Relaxed structures: Pb4HgSnS6

In Pb4HgSnS6, every Pb atom was replaced by Zn, Sr, Ba or Eu. Each began in the structure of Pb4HgSnS6, and the atoms and the lattice relaxed within its symmetry.

Ba4HgSnS6 (P-3m1), held on the lattice of Pb4HgSnS6, relaxed in PBE:
{"group": "P-3m1", "cell": {"a": 4.188, "c": 20.347}, "sites": [["Ba", "2d", "1/3", "2/3", 0.1517], ["Ba", "2d", "1/3", "2/3", 0.6668], ["Hg", "1a", 0, 0, 0], ["S", "2c", 0, 0, 0.2426], ["S", "2d", "1/3", "2/3", 0.4224], ["S", "2d", "1/3", "2/3", 0.9348], ["Sn", "1b", 0, 0, 0.5]]}
